Relaxed structures from a DFT study of Si on O's site in HfO2 (P21/c)

They can include metastable forms and reference structures, such as a clean host or a free molecule. Learned potentials proposed many of the starting structures, and made any amorphous part.

A periodic cell (Hf24O47Si, charge -2), relaxed in r2SCAN:
72
Lattice="5.9776 -5.1817 -5.2301 5.9776 5.1817 -5.2301 3.3847 0 10.4407" pbc="T T T"
O 8.432 0.838 -6.999
Hf 10.179 -0.234 -6.756
Hf 7.336 2.429 -6.356
Hf 7.306 -2.806 -6.344
O 9.041 -1.781 -6.082
O 6.241 -1.164 -5.319
O 10.761 1.181 -5.241
O 11.362 -1.274 -5.118
O 6.204 3.992 -5.11
O 8.087 -3.486 -4.471
O 8.038 1.894 -4.462
Hf 9.761 -2.371 -4.185
Hf 9.762 2.857 -4.097
Hf 6.884 0.356 -3.908
Hf 6.848 -4.904 -3.67
O 8.716 -0.742 -3.565
Hf 11.93 0.164 -3.619
O 5.303 1.394 -2.802
O 5.168 -4.052 -2.732
O 10.438 1.374 -2.691
Si 6.184 -1.478 -2.538
O 10.893 -1.334 -2.492
O 5.793 3.832 -2.501
O 2.498 0.901 -1.865
O 7.732 1.036 -1.917
O 7.599 -4.407 -1.753
O 12.691 0.811 -1.724
Hf 4.259 -0.259 -1.572
Hf 9.259 -0.221 -1.563
Hf 14.446 -0.204 -1.527
Hf 6.442 2.362 -1.136
Hf 6.436 -3.066 -0.861
O 8.248 -1.793 -0.752
O 3.038 -1.679 -0.805
O 8.149 3.479 -0.784
O 9.939 1.23 -0.132
O 4.9 1.253 -0.146
O 10.522 -1.255 0.102
O 5.309 -1.268 0.254
O 7.187 1.702 0.772
O 12.225 1.732 0.822
O 7.189 -3.471 1.025
Hf 8.918 -2.359 1.1
Hf 8.878 2.805 1.072
Hf 5.984 0.229 1.513
Hf 11.102 0.204 1.497
O 12.797 -0.9 1.793
O 2.606 -0.837 1.84
O 7.73 -0.832 1.77
O 7.696 4.287 1.832
O 9.526 -3.855 2.504
O 9.546 1.339 2.453
O 4.419 1.352 2.491
O 10.039 -1.348 2.647
O 10.019 3.862 2.714
O 4.918 -1.312 2.786
O 6.732 0.889 3.402
Hf 8.462 -0.194 3.64
Hf 3.369 -0.232 3.723
Hf 5.563 2.384 4.143
Hf 5.548 -2.816 4.154
O 7.268 -1.713 4.348
O 7.291 3.46 4.396
O 9.094 1.347 5.011
O 9.125 -3.889 5.094
O 4.005 1.246 5.12
O 4.471 -1.275 5.352
O 6.321 1.726 5.999
Hf 8.019 -2.386 6.237
Hf 8.032 2.841 6.291
Hf 5.155 0.227 6.751
O 6.791 -0.887 6.972

A periodic cell (Hf24O47Si), relaxed in r2SCAN:
72
Lattice="5.9776 -5.1817 -5.2301 5.9776 5.1817 -5.2301 3.3847 0 10.4407" pbc="T T T"
O 8.42 0.889 -7.008
Hf 10.175 -0.18 -6.738
Hf 7.319 -2.804 -6.36
Hf 7.303 2.442 -6.339
O 8.996 -1.686 -6.009
O 6.193 -1.056 -5.338
O 10.781 1.196 -5.198
O 11.355 -1.28 -5.109
O 6.19 4.038 -5.093
O 8.225 -3.62 -4.59
O 8.047 1.775 -4.442
Hf 9.817 -2.439 -4.218
Hf 9.731 2.866 -4.101
Hf 6.75 0.405 -3.847
Hf 6.831 -4.78 -3.589
Hf 11.94 0.178 -3.624
O 8.301 -1.087 -3.392
Si 6.859 -2.055 -3.017
O 5.278 1.353 -2.774
O 10.345 1.339 -2.682
O 5.109 -3.843 -2.608
O 10.765 -1.312 -2.535
O 5.75 3.861 -2.492
O 2.567 0.912 -1.872
O 7.579 0.868 -1.881
O 12.673 0.817 -1.755
O 7.514 -4.533 -1.567
Hf 4.215 -0.212 -1.537
Hf 9.277 -0.194 -1.469
Hf 14.454 -0.195 -1.533
Hf 6.461 2.402 -1.117
Hf 6.446 -2.952 -0.813
O 3.041 -1.673 -0.792
O 8.22 3.37 -0.828
O 8.184 -1.71 -0.688
O 4.903 1.258 -0.151
O 9.938 1.242 -0.098
O 5.344 -1.266 0.101
O 10.512 -1.234 0.091
O 7.169 1.73 0.791
O 12.269 1.731 0.777
O 7.22 -3.474 1.023
Hf 8.944 -2.358 1.117
Hf 8.886 2.815 1.082
Hf 6.007 0.221 1.512
Hf 11.116 0.243 1.516
O 2.573 -0.829 1.847
O 7.729 -0.826 1.772
O 12.799 -0.85 1.819
O 7.7 4.29 1.82
O 9.606 -3.871 2.487
O 4.413 1.333 2.486
O 9.534 1.362 2.476
O 4.922 -1.336 2.708
O 10.042 -1.341 2.654
O 10.056 3.873 2.708
O 6.712 0.901 3.394
Hf 8.449 -0.156 3.616
Hf 3.351 -0.23 3.721
Hf 5.548 -2.816 4.134
Hf 5.551 2.402 4.135
O 7.261 -1.709 4.322
O 7.267 3.495 4.403
O 9.114 -3.86 5.036
O 9.074 1.404 5.049
O 4.009 1.267 5.109
O 4.502 -1.252 5.339
O 6.318 1.746 5.994
Hf 8.054 -2.354 6.159
Hf 8.014 2.9 6.288
Hf 5.186 0.227 6.722
O 6.954 -0.849 7.022

A periodic cell (Hf24O47Si, charge +2), relaxed in r2SCAN:
72
Lattice="5.9776 -5.1817 -5.2301 5.9776 5.1817 -5.2301 3.3847 0 10.4407" pbc="T T T"
O 8.46 0.792 -7.024
Hf 10.184 -0.246 -6.76
Hf 7.308 2.348 -6.362
O 9.059 -1.761 -6.056
O 10.846 1.211 -5.33
O 6.288 -1.295 -5.144
O 11.374 -1.264 -5.124
O 6.262 3.941 -5.135
O 8.201 -3.62 -4.555
O 8.051 1.756 -4.415
Hf 9.867 -2.335 -4.115
Hf 9.834 2.654 -4.096
Hf 6.998 0.209 -3.827
Hf 12.046 0.163 -3.703
Hf 6.804 -4.967 -3.645
O 8.602 -0.929 -3.43
O 5.363 1.305 -2.854
O 5.349 -3.703 -2.71
O 10.447 1.254 -2.719
O 10.934 -1.352 -2.507
O 5.816 3.836 -2.518
Si 4.748 -0.318 -2.437
O 7.62 0.825 -1.862
O 7.617 -4.317 -1.833
O 2.35 0.81 -1.82
O 12.758 0.825 -1.816
Hf 14.485 -0.235 -1.57
Hf 9.342 -0.238 -1.521
Hf 6.498 2.333 -1.098
Hf 6.418 -2.804 -1.017
O 8.192 3.432 -0.888
O 3.05 -1.875 -0.816
O 8.117 -1.72 -0.826
Hf 3.409 0.02 -0.351
O 10.005 1.231 -0.147
O 4.936 1.332 0
O 10.472 -1.279 0.077
O 5.342 -1.306 0.259
O 7.187 -3.481 0.773
O 7.249 1.689 0.766
O 12.282 1.754 0.8
Hf 8.949 2.779 1.045
Hf 8.915 -2.384 1.054
Hf 11.14 0.196 1.488
O 2.713 -0.791 1.622
Hf 6.085 0.196 1.551
O 12.911 -0.821 1.746
O 7.775 -0.871 1.776
O 7.776 4.289 1.771
O 9.571 1.314 2.443
O 9.519 -3.84 2.459
O 4.459 1.321 2.515
O 10.077 -1.339 2.671
O 10.081 3.833 2.68
O 4.898 -1.386 2.759
O 6.769 0.83 3.435
Hf 3.386 -0.209 3.685
Hf 8.5 -0.219 3.659
Hf 5.593 -2.835 4.108
Hf 10.663 -2.759 4.069
Hf 5.6 2.363 4.134
O 7.358 -1.797 4.301
O 7.337 3.425 4.37
O 9.151 1.237 5.041
O 9.163 -3.933 5.114
O 4.01 1.236 5.097
O 4.52 -1.26 5.317
O 6.302 1.765 6.049
Hf 8.046 -2.434 6.166
Hf 8.052 2.813 6.241
Hf 5.116 0.214 6.696
O 6.977 -0.77 6.81

A periodic cell (Hf24O47Si, charge +4), relaxed in r2SCAN:
72
Lattice="5.9776 -5.1817 -5.2301 5.9776 5.1817 -5.2301 3.3847 0 10.4407" pbc="T T T"
O 8.388 0.833 -6.993
Hf 10.098 -0.236 -6.765
Hf 7.271 2.421 -6.351
Hf 7.242 -2.706 -6.313
O 9.03 -1.796 -5.995
O 11.404 -1.238 -5.158
O 10.708 1.185 -5.231
O 6.208 -1.2 -5.078
O 6.169 3.937 -5.125
O 7.981 1.835 -4.392
Hf 10.008 -2.387 -4.215
Hf 9.712 2.858 -4.127
O 7.98 -3.196 -4.037
Hf 6.79 0.417 -3.806
Hf 11.99 0.196 -3.635
O 8.558 -0.84 -3.491
Si 7.575 -2.058 -2.846
O 5.161 -3.819 -2.652
O 5.274 1.305 -2.721
O 10.371 1.351 -2.693
O 10.88 -1.304 -2.539
O 5.743 3.845 -2.533
O 7.493 -4.366 -1.753
O 7.57 0.797 -1.829
O 12.717 0.884 -1.791
O 2.409 0.867 -1.673
Hf 14.432 -0.212 -1.53
Hf 4.071 -0.122 -1.465
Hf 9.383 -0.094 -1.513
O 8.204 -1.909 -1.231
Hf 6.489 2.386 -1.117
Hf 6.225 -2.984 -0.894
O 8.204 3.431 -0.881
O 3.04 -1.736 -0.807
O 4.868 1.273 -0.101
O 9.966 1.289 -0.113
O 5.368 -1.266 -0.01
O 10.357 -1.241 0.083
O 7.158 -3.445 0.829
O 12.244 1.739 0.791
O 7.156 1.762 0.784
Hf 8.927 -2.431 1.097
Hf 8.889 2.825 1.068
Hf 6.042 0.201 1.504
Hf 11.064 0.226 1.517
Hf 0.788 0.136 1.586
O 7.752 -0.861 1.693
O 2.596 -0.745 1.738
O 12.767 -0.872 1.805
O 7.734 4.332 1.812
O 9.561 -3.83 2.49
O 4.445 1.359 2.492
O 9.513 1.357 2.473
O 4.899 -1.314 2.667
O 10.007 -1.337 2.722
O 10.052 3.874 2.702
O 6.724 0.859 3.388
Hf 3.342 -0.179 3.679
Hf 8.435 -0.174 3.661
Hf 5.547 -2.764 4.113
Hf 5.55 2.371 4.129
O 7.303 -1.734 4.376
O 7.238 3.48 4.413
O 3.971 1.256 5.115
O 9.066 1.309 5.066
O 9.191 -3.901 5.153
O 4.517 -1.226 5.325
O 6.274 1.708 6.033
Hf 7.96 -2.446 6.227
Hf 7.958 2.828 6.28
Hf 5.13 0.199 6.745
O 7.045 -0.849 7.103

A periodic cell (Hf24O47Si, charge -1, atomic moments summing to 0.7 μB), relaxed in r2SCAN:
72
Lattice="5.9776 -5.1817 -5.2301 5.9776 5.1817 -5.2301 3.3847 0 10.4407" pbc="T T T"
O 8.43 0.845 -7.001
Hf 10.167 -0.237 -6.762
Hf 7.331 2.441 -6.368
Hf 7.293 -2.806 -6.335
O 9.028 -1.772 -6.079
O 6.213 -1.172 -5.259
O 10.766 1.173 -5.241
O 11.359 -1.277 -5.123
O 6.209 3.987 -5.116
O 8.07 -3.474 -4.458
O 8.053 1.896 -4.462
Hf 9.758 -2.369 -4.181
Hf 6.901 0.373 -3.915
Hf 6.854 -4.924 -3.681
O 8.735 -0.729 -3.566
Hf 11.924 0.149 -3.611
O 5.315 1.384 -2.807
O 5.199 -3.998 -2.713
O 10.423 1.374 -2.692
Si 6.271 -1.471 -2.526
O 10.893 -1.341 -2.485
O 5.783 3.838 -2.508
O 2.484 0.895 -1.852
O 7.67 0.957 -1.897
O 7.601 -4.439 -1.749
O 12.685 0.808 -1.726
Hf 9.278 -0.217 -1.554
Hf 4.217 -0.227 -1.542
Hf 14.44 -0.205 -1.531
Hf 6.44 2.372 -1.133
Hf 6.445 -3.118 -0.862
O 8.189 -1.759 -0.758
O 3.046 -1.679 -0.816
O 8.171 3.447 -0.814
O 4.892 1.259 -0.155
O 9.948 1.232 -0.13
O 10.495 -1.258 0.102
O 5.335 -1.253 0.203
O 7.184 1.708 0.772
O 12.234 1.734 0.821
O 7.188 -3.483 1.018
Hf 8.909 -2.355 1.102
Hf 3.805 -2.318 1.116
Hf 8.879 2.805 1.067
Hf 5.994 0.235 1.51
Hf 11.092 0.205 1.5
O 12.8 -0.882 1.79
O 2.622 -0.833 1.819
O 7.728 -0.836 1.783
O 7.698 4.286 1.825
O 9.528 -3.847 2.502
O 4.423 1.348 2.487
O 9.543 1.344 2.454
O 10.034 -1.34 2.671
O 10.026 3.868 2.704
O 4.934 -1.32 2.759
O 6.732 0.881 3.409
Hf 8.456 -0.193 3.65
Hf 3.386 -0.239 3.71
Hf 5.546 -2.819 4.144
Hf 5.564 2.379 4.144
O 7.272 -1.727 4.364
O 7.29 3.458 4.398
O 9.111 1.348 5.012
O 9.109 -3.89 5.102
O 3.997 1.249 5.115
O 4.483 -1.27 5.342
O 6.316 1.73 6.009
Hf 7.987 -2.388 6.242
Hf 8.024 2.844 6.29
Hf 5.149 0.229 6.746
O 6.827 -0.866 6.983

A periodic cell (Hf24O47Si, charge +1, atomic moments summing to 0.7 μB), relaxed in r2SCAN:
72
Lattice="5.9776 -5.1817 -5.2301 5.9776 5.1817 -5.2301 3.3847 0 10.4407" pbc="T T T"
O 8.397 0.838 -6.988
Hf 10.15 -0.206 -6.723
Hf 7.325 -2.832 -6.403
Hf 7.282 2.4 -6.321
O 9.058 -1.785 -6.039
O 10.778 1.262 -5.307
O 11.409 -1.22 -5.14
O 6.172 3.924 -5.1
O 6.403 -1.355 -4.852
O 8.097 -3.323 -4.353
O 8.045 1.796 -4.416
Hf 9.995 -2.388 -4.211
Hf 9.777 2.834 -4.147
Hf 11.999 0.274 -3.705
Hf 6.798 0.451 -3.693
Hf 6.791 -4.97 -3.62
O 8.562 -0.973 -3.46
Si 7.215 -2.092 -3.445
O 5.074 -4.008 -2.708
O 10.401 1.347 -2.714
O 5.268 1.351 -2.716
O 10.894 -1.306 -2.523
O 5.765 3.832 -2.513
O 2.485 0.849 -1.805
O 7.646 0.913 -1.845
O 12.74 0.905 -1.812
O 7.534 -4.42 -1.733
Hf 4.21 -0.274 -1.535
Hf 9.351 -0.195 -1.499
Hf 14.446 -0.205 -1.539
Hf 6.361 -2.766 -1.15
Hf 6.473 2.4 -1.099
O 3.012 -1.719 -0.805
O 8.16 -1.712 -0.839
O 8.196 3.43 -0.832
O 4.891 1.266 -0.125
O 9.965 1.254 -0.119
O 10.451 -1.255 0.117
O 5.351 -1.232 0.072
O 7.137 -3.404 0.804
O 12.232 1.705 0.811
O 7.161 1.752 0.804
Hf 8.863 -2.389 1.053
Hf 8.891 2.826 1.079
Hf 6.002 0.212 1.497
Hf 11.071 0.211 1.546
O 12.752 -0.912 1.825
O 2.609 -0.807 1.773
O 7.725 -0.837 1.772
O 7.727 4.339 1.795
O 9.551 -3.848 2.455
O 4.441 1.352 2.48
O 9.509 1.354 2.483
O 4.938 -1.324 2.705
O 10.035 3.857 2.716
O 9.988 -1.331 2.781
O 6.721 0.884 3.39
Hf 3.327 -0.203 3.681
Hf 8.39 -0.179 3.652
Hf 5.573 -2.789 4.142
Hf 5.547 2.389 4.134
O 7.356 -1.717 4.448
O 7.26 3.482 4.41
O 9.188 -3.919 5.093
O 9.086 1.224 5.09
O 3.981 1.262 5.084
O 4.504 -1.253 5.329
O 6.294 1.712 6.001
Hf 7.967 2.85 6.3
Hf 7.965 -2.457 6.387
Hf 5.143 0.203 6.728
O 6.882 -0.859 7.016

A periodic cell (Hf24O47Si, charge +3, atomic moments summing to 0.6 μB), relaxed in r2SCAN:
72
Lattice="5.9776 -5.1817 -5.2301 5.9776 5.1817 -5.2301 3.3847 0 10.4407" pbc="T T T"
O 8.426 0.864 -7.016
Hf 10.145 -0.194 -6.746
Hf 7.295 -2.813 -6.381
Hf 7.286 2.411 -6.355
O 9.031 -1.746 -5.997
O 10.802 1.246 -5.306
O 11.397 -1.229 -5.141
O 6.178 3.893 -5.119
O 6.393 -1.393 -4.76
O 8.045 1.815 -4.431
O 8.04 -3.34 -4.287
Hf 9.991 -2.383 -4.206
Hf 11.993 0.244 -3.683
Hf 6.832 0.497 -3.723
Si 7.27 -2.116 -3.396
O 8.499 -0.951 -3.415
O 5.184 -3.87 -2.706
O 10.383 1.342 -2.718
O 5.28 1.356 -2.725
O 10.862 -1.302 -2.529
O 5.755 3.85 -2.519
O 7.546 -4.43 -1.758
O 2.484 0.872 -1.772
O 7.616 0.89 -1.846
O 12.73 0.894 -1.807
Hf 4.165 -0.197 -1.504
Hf 9.34 -0.187 -1.473
Hf 14.434 -0.214 -1.547
Hf 6.481 2.412 -1.094
Hf 6.422 -2.857 -1.047
O 3.042 -1.722 -0.832
O 8.156 -1.719 -0.82
O 8.205 3.432 -0.849
O 4.867 1.285 -0.121
O 9.957 1.257 -0.121
O 5.364 -1.232 0.029
O 10.452 -1.258 0.126
O 7.171 -3.442 0.823
O 12.208 1.706 0.783
O 7.158 1.754 0.79
Hf 8.883 -2.387 1.076
Hf 3.821 -2.347 1.064
Hf 8.891 2.826 1.068
Hf 6.006 0.214 1.484
Hf 11.055 0.202 1.544
Hf 0.828 0.094 1.58
O 2.623 -0.815 1.747
O 12.775 -0.878 1.818
O 7.726 -0.835 1.762
O 7.723 4.325 1.804
O 9.569 -3.845 2.472
O 4.432 1.352 2.475
O 9.509 1.357 2.48
O 4.939 -1.327 2.676
O 10.049 3.866 2.7
O 9.991 -1.319 2.801
O 6.703 0.885 3.381
Hf 8.369 -0.151 3.627
Hf 3.352 -0.198 3.678
Hf 5.539 -2.796 4.099
Hf 5.531 2.389 4.132
O 7.364 -1.733 4.426
O 7.253 3.472 4.407
O 9.18 -3.931 5.121
O 9.108 1.214 5.083
O 3.981 1.256 5.096
O 4.522 -1.252 5.314
O 6.292 1.701 6.006
Hf 7.877 -2.475 6.3
Hf 7.941 2.839 6.286
Hf 5.129 0.2 6.723
O 6.943 -0.857 7.049

A periodic cell (Hf24O47Si, charge +6), relaxed in r2SCAN:
72
Lattice="5.9776 -5.1817 -5.2301 5.9776 5.1817 -5.2301 3.3847 0 10.4407" pbc="T T T"
O 8.488 0.857 -7.059
Hf 10.054 -0.362 -6.72
Hf 7.199 -2.76 -6.286
O 8.993 -1.811 -5.986
O 10.77 1.195 -5.38
O 11.372 -1.27 -5.159
O 6.191 -1.203 -5.174
O 6.187 3.854 -5.176
O 7.998 1.691 -4.425
O 7.982 -3.331 -4.181
Hf 9.997 -2.433 -4.222
Hf 9.656 2.784 -4.104
Hf 6.786 0.3 -3.78
Hf 11.989 0.113 -3.631
O 8.442 -1.097 -3.395
Si 7.623 -2.474 -2.758
O 10.356 1.278 -2.757
O 6 -1.914 -2.657
O 5.288 1.299 -2.727
O 10.867 -1.348 -2.551
O 5.769 3.935 -2.54
O 7.247 -4.048 -2.012
O 7.584 0.783 -1.845
O 12.679 0.816 -1.771
O 2.392 0.83 -1.63
Hf 14.401 -0.256 -1.524
Hf 4.057 -0.154 -1.472
Hf 9.359 -0.161 -1.525
O 8.157 -1.948 -1.159
Hf 6.492 2.358 -1.118
O 8.146 3.509 -0.85
O 3.02 -1.752 -0.778
Hf 6.271 -2.768 -0.591
O 4.872 1.259 -0.117
O 9.966 1.266 -0.146
O 10.368 -1.262 0.068
O 5.269 -1.218 0.138
O 7.163 1.741 0.763
O 12.274 1.742 0.787
O 7.204 -3.489 0.946
Hf 8.898 2.799 1.069
Hf 8.991 -2.43 1.155
Hf 0.892 -0.024 1.429
Hf 6.043 0.227 1.541
Hf 11.112 0.21 1.481
O 7.739 -0.88 1.661
O 12.832 -0.863 1.801
O 2.613 -0.825 1.811
O 7.72 4.278 1.837
O 4.377 1.331 2.518
O 9.55 1.312 2.454
O 9.535 -3.853 2.568
O 4.878 -1.359 2.721
O 10.043 -1.359 2.7
O 10.037 3.834 2.693
O 6.721 0.862 3.39
Hf 8.468 -0.159 3.618
Hf 3.431 -0.246 3.731
Hf 5.529 -2.831 4.089
Hf 10.666 2.361 4.064
Hf 5.539 2.36 4.152
O 7.262 -1.704 4.322
O 7.227 3.442 4.429
O 3.932 1.227 5.143
O 9.073 1.269 5.067
O 9.102 -3.937 5.277
O 4.506 -1.253 5.322
Hf 7.903 -2.29 6.102
O 6.228 1.722 6.067
Hf 7.95 2.762 6.267
Hf 5.1 0.173 6.774
O 6.946 -0.8 7.076

A periodic cell (Hf24O47Si, charge +5, atomic moments summing to 0.5 μB), relaxed in r2SCAN:
72
Lattice="5.9776 -5.1817 -5.2301 5.9776 5.1817 -5.2301 3.3847 0 10.4407" pbc="T T T"
O 8.458 0.844 -7.046
Hf 10.096 -0.306 -6.766
Hf 7.268 2.358 -6.36
Hf 7.221 -2.747 -6.311
O 9.018 -1.801 -6.013
O 10.701 1.159 -5.273
O 11.396 -1.262 -5.171
O 6.196 -1.22 -5.168
O 6.177 3.871 -5.157
O 7.983 1.698 -4.408
Hf 10.012 -2.416 -4.258
O 7.966 -3.298 -4.18
Hf 9.632 2.811 -4.079
Hf 6.787 0.279 -3.776
Hf 11.977 0.142 -3.622
O 8.501 -1.08 -3.386
Si 7.706 -2.447 -2.721
O 6.088 -1.853 -2.659
O 5.283 1.254 -2.729
O 10.357 1.311 -2.712
O 10.881 -1.336 -2.546
O 5.768 3.849 -2.538
O 7.452 -4.036 -1.963
O 7.597 0.79 -1.85
O 12.694 0.844 -1.783
O 2.403 0.833 -1.661
Hf 4.056 -0.166 -1.477
Hf 14.411 -0.249 -1.534
Hf 9.371 -0.148 -1.508
O 8.144 -1.893 -1.11
Hf 6.495 2.346 -1.13
O 3.018 -1.761 -0.77
O 8.146 3.5 -0.848
Hf 6.166 -2.86 -0.701
O 4.874 1.246 -0.127
O 9.957 1.269 -0.122
O 5.284 -1.255 0.121
O 10.373 -1.264 0.072
O 7.158 1.732 0.769
O 12.259 1.729 0.785
O 7.166 -3.492 0.865
Hf 8.945 -2.433 1.11
Hf 8.888 2.803 1.077
Hf 0.787 0.05 1.473
Hf 6.034 0.208 1.533
Hf 11.097 0.207 1.496
O 7.725 -0.891 1.696
O 12.814 -0.882 1.786
O 2.547 -0.812 1.817
O 7.715 4.291 1.828
O 9.54 -3.852 2.519
O 9.528 1.316 2.47
O 4.388 1.351 2.494
O 10.025 -1.36 2.691
O 4.856 -1.33 2.721
O 10.036 3.834 2.701
O 6.712 0.847 3.391
Hf 8.454 -0.187 3.637
Hf 3.38 -0.216 3.708
Hf 5.531 -2.808 4.113
Hf 5.547 2.357 4.14
O 7.272 -1.727 4.368
O 7.238 3.439 4.42
O 3.943 1.238 5.119
O 9.07 1.258 5.076
O 9.128 -3.938 5.192
O 4.491 -1.246 5.325
O 6.246 1.699 6.049
Hf 7.94 -2.368 6.168
Hf 7.959 2.757 6.272
Hf 5.105 0.172 6.76
O 6.954 -0.847 7.086

A periodic cell (Hf24O47Si, charge -2), relaxed in r2SCAN:
72
Lattice="5.9776 -5.1817 -5.2301 5.9776 5.1817 -5.2301 3.3847 0 10.4407" pbc="T T T"
O 8.484 0.897 -7.067
Hf 10.155 -0.242 -6.74
Hf 7.295 -2.8 -6.369
Hf 7.296 2.379 -6.351
O 9.011 -1.729 -6.013
O 10.691 1.228 -5.316
O 11.336 -1.265 -5.122
O 6.212 3.956 -5.128
O 6.223 -1.303 -5.049
O 8.199 -3.708 -4.704
O 7.994 1.76 -4.475
Hf 9.746 -2.483 -4.102
Hf 9.702 2.766 -4.098
Hf 6.928 -4.874 -3.665
Hf 11.904 0.154 -3.689
Hf 6.857 0.254 -3.725
O 8.607 -0.774 -3.526
O 5.295 1.4 -2.778
O 5.286 -3.846 -2.664
O 10.378 1.272 -2.706
O 10.947 -1.365 -2.519
O 5.689 -1.223 -2.476
O 5.809 3.919 -2.494
Si 8.324 -3.251 -1.92
O 2.517 0.96 -1.948
O 7.663 1.021 -1.944
O 12.741 0.835 -1.82
Hf 9.197 -0.331 -1.55
Hf 14.463 -0.205 -1.553
Hf 4.151 -0.14 -1.514
Hf 11.557 2.27 -1.081
Hf 6.451 2.419 -1.136
Hf 6.155 -2.649 -1.018
O 2.991 -1.676 -0.807
O 8.167 3.558 -0.787
O 7.646 -1.015 -0.37
O 4.945 1.295 -0.224
O 9.985 1.173 -0.136
O 10.385 -1.365 0.068
O 5.149 -1.203 0.18
O 7.261 1.715 0.727
O 6.967 -3.443 0.826
Hf 8.749 -2.509 0.809
O 12.315 1.633 0.8
Hf 8.919 2.822 1.074
Hf 6.276 0.099 1.396
Hf 11.064 0.149 1.504
O 12.817 -0.909 1.795
O 7.728 4.315 1.789
O 2.564 -0.932 1.901
O 7.802 -1.098 2.007
O 4.752 1.174 2.341
O 9.521 -3.822 2.429
O 9.56 1.345 2.46
O 5.007 -1.463 2.709
O 10.037 3.871 2.706
O 10.163 -1.253 2.811
O 6.898 0.854 3.357
Hf 3.55 -0.35 3.663
Hf 8.511 -0.298 3.742
Hf 5.615 2.304 4.044
O 7.302 3.46 4.369
O 7.274 -1.741 4.499
O 9.129 -3.898 5.112
O 4.189 1.085 5.11
O 9.141 1.243 5.078
O 4.556 -1.372 5.358
O 6.395 1.685 5.946
Hf 8.001 -2.386 6.332
Hf 8.045 2.839 6.264
Hf 5.166 0.217 6.714
O 6.819 -0.907 7.043

A periodic cell (Hf24O47Si), relaxed in r2SCAN:
72
Lattice="5.9776 -5.1817 -5.2301 5.9776 5.1817 -5.2301 3.3847 0 10.4407" pbc="T T T"
O 8.492 0.87 -7.035
Hf 10.276 -0.186 -6.773
Hf 7.313 -2.783 -6.322
Hf 7.316 2.372 -6.321
Si 13.283 0.016 -6.199
O 9.024 -1.717 -6.049
O 10.68 1.315 -5.304
O 11.289 -1.327 -5.128
O 6.227 -1.247 -5.125
O 6.246 3.938 -5.138
O 8.011 -3.429 -4.365
O 7.985 1.779 -4.37
Hf 9.74 -2.342 -4.15
Hf 9.75 2.802 -4.123
Hf 12.03 0.25 -3.775
Hf 6.862 0.203 -3.713
O 8.59 -0.836 -3.438
O 5.288 -3.823 -2.784
O 5.269 1.275 -2.75
O 10.377 1.327 -2.708
O 5.761 3.722 -2.574
O 5.775 -1.353 -2.511
O 10.9 -1.318 -2.527
O 7.578 0.818 -1.778
O 12.728 0.809 -1.812
O 2.479 0.869 -1.814
Hf 4.189 -0.244 -1.552
Hf 14.482 -0.203 -1.568
Hf 9.339 -0.217 -1.541
Hf 6.343 2.276 -1.131
Hf 6.348 -2.782 -1.01
O 8.178 -1.843 -0.88
O 8.014 3.556 -0.924
O 3.027 -1.719 -0.801
O 4.841 1.219 -0.129
O 9.956 1.293 -0.141
O 5.351 -1.241 0.055
O 10.477 -1.217 0.082
O 12.288 1.731 0.763
O 7.186 1.764 0.758
O 6.99 -3.131 1.061
Hf 8.874 -2.373 1.061
Hf 8.928 2.803 1.07
Hf 0.914 0.183 1.501
Hf 6.072 0.224 1.463
Hf 11.145 0.222 1.516
O 7.839 -0.724 1.706
O 12.859 -0.85 1.771
O 2.702 -0.76 1.8
O 7.743 4.296 1.784
O 9.539 -3.852 2.436
O 4.491 1.364 2.464
O 9.562 1.363 2.477
O 5.043 -1.384 2.646
O 10.042 -1.343 2.708
O 10.062 3.847 2.682
O 6.734 0.859 3.395
Hf 3.683 -0.123 3.649
Hf 8.476 -0.202 3.668
Hf 5.613 -2.857 4.084
Hf 5.63 2.449 4.117
O 7.316 -1.731 4.348
O 7.346 3.458 4.391
O 9.119 -3.91 5.057
O 4.122 1.318 5.089
O 9.119 1.251 5.078
O 4.483 -1.245 5.282
O 6.349 1.74 6.021
Hf 8.046 -2.379 6.269
Hf 8.051 2.801 6.281
Hf 5.161 0.238 6.726
O 6.847 -0.881 6.994

A periodic cell (Hf24O47Si, charge +2), relaxed in r2SCAN:
72
Lattice="5.9776 -5.1817 -5.2301 5.9776 5.1817 -5.2301 3.3847 0 10.4407" pbc="T T T"
O 8.484 0.891 -7.047
Hf 10.154 -0.176 -6.707
Hf 7.296 -2.775 -6.351
Hf 7.292 2.38 -6.314
O 9.009 -1.704 -6.039
O 10.673 1.323 -5.312
O 11.264 -1.343 -5.086
O 6.234 -1.249 -5.114
O 6.194 3.914 -5.108
O 8.045 -3.44 -4.43
O 7.985 1.771 -4.399
Hf 9.724 -2.341 -4.128
Hf 9.744 2.783 -4.133
Hf 11.985 0.236 -3.78
Hf 6.857 0.229 -3.706
O 8.578 -0.823 -3.439
O 5.506 -3.829 -2.704
O 10.388 1.333 -2.711
O 5.298 1.457 -2.735
O 5.754 -1.284 -2.496
O 10.884 -1.324 -2.522
O 6.069 4.057 -2.263
O 12.716 0.824 -1.842
O 2.481 0.891 -1.841
O 7.6 0.857 -1.782
Hf 14.436 -0.193 -1.591
Hf 4.158 -0.225 -1.545
Hf 9.348 -0.206 -1.54
Si 7.079 5.018 -1.151
Hf 6.369 2.248 -1.057
Hf 6.367 -2.72 -1
O 8.193 -1.823 -0.897
O 3.006 -1.693 -0.804
O 8.082 3.648 -0.81
O 4.863 1.209 -0.124
O 9.986 1.278 -0.115
O 5.349 -1.258 0.08
O 10.493 -1.241 0.086
O 7.214 1.749 0.771
O 12.346 1.695 0.783
O 7.091 -3.266 0.922
Hf 8.905 -2.371 1.059
Hf 8.952 2.809 1.103
Hf 0.952 0.212 1.368
Hf 6.075 0.212 1.479
Hf 11.149 0.214 1.507
O 7.806 -0.784 1.729
O 7.749 4.347 1.732
O 12.972 -0.853 1.82
O 2.692 -0.798 1.78
O 9.54 -3.839 2.446
O 4.46 1.34 2.465
O 9.577 1.35 2.48
O 5.035 -1.377 2.661
O 10.064 -1.322 2.698
O 10.042 3.855 2.694
O 6.721 0.843 3.397
Hf 3.65 -0.198 3.597
Hf 8.468 -0.213 3.671
Hf 5.627 -2.855 4.121
Hf 5.566 2.414 4.085
O 7.3 3.438 4.339
O 7.333 -1.745 4.384
O 9.128 -3.92 5.054
O 3.995 1.248 5.064
O 9.093 1.245 5.079
O 4.509 -1.277 5.28
O 6.278 1.739 5.983
Hf 7.966 2.762 6.197
Hf 8.07 -2.363 6.29
Hf 5.131 0.214 6.722
O 6.856 -0.859 6.986
